Relaxed structures: MgCd3Te4

The amount of I in MgCd3Te4 was varied, by putting it in place of one Te atom (next to 4 Cd) in cells of 32, 16 and 8 atoms. In each cell the atoms and the lattice relaxed.

I substituting for Te (next to 4 Cd) in MgCd3Te4 (Pmm2), 6.25% I, relaxed in r2SCAN:
{"group": "Fmm2", "cell": {"a": 18.533, "b": 18.654, "c": 13.131}, "sites": [["Cd", "8c", 0, 0.1248, 0.6267], ["Cd", "8c", 0, 0.1353, 0.1148], ["Cd", "8d", 0.1254, 0, 0.8735], ["Cd", "8d", 0.1362, 0, 0.3857], ["Cd", "16e", 0.127, 0.2494, 0.875], ["I", "4a", 0, 0, 0.2504], ["Mg", "16e", 0.2496, 0.1259, 0.6262], ["Te", "4a", 0, 0, 0.7499], ["Te", "8b", 0.25, 0.25, 0.2456], ["Te", "8c", 0, 0.2492, 0.7524], ["Te", "8d", 0.2495, 0, 0.7436], ["Te", "16e", 0.1262, 0.1265, 0.5021], ["Te", "16e", 0.1281, 0.1242, 0.0003]]}

I substituting for Te (next to 4 Cd) in MgCd3Te4 (Pmm2), 12.5% I, relaxed in r2SCAN:
16
Lattice="-4.7049 0 -6.6033 4.7049 0 -6.6033 0 -9.3105 0" pbc="T T T"
Te -0.033 -7.021 -11.563
Te -0.033 -2.29 -11.563
Cd -2.352 -7.036 -9.877
Cd -2.352 -2.275 -9.877
I 2.352 -4.655 -8.355
Te -2.352 -4.655 -8.298
Te -2.352 0 -8.153
Te 2.352 0 -8.112
Mg -4.689 0 -6.591
Mg -0.016 0 -6.591
Cd -4.572 -4.655 -6.538
Cd -0.133 -4.655 -6.538
Te 0.033 -7.021 -4.96
Te 0.033 -2.29 -4.96
Cd -2.352 -7.224 -3.442
Cd -2.352 -2.087 -3.442

I substituting for Te (next to 4 Cd) in MgCd3Te4 (Pmm2), 25% I, relaxed in r2SCAN:
8
Lattice="-4.6969 0 0 0 0 -6.726 0 -9.4663 0" pbc="T T T"
Mg 0 0 -6.654
Cd 0 -4.733 -6.588
Te 0 -7.189 -5.031
Te 0 -2.277 -5.031
Cd -2.348 -7.404 -3.449
Cd -2.348 -2.063 -3.449
I -2.348 -4.733 -1.941
Te -2.348 0 -1.486
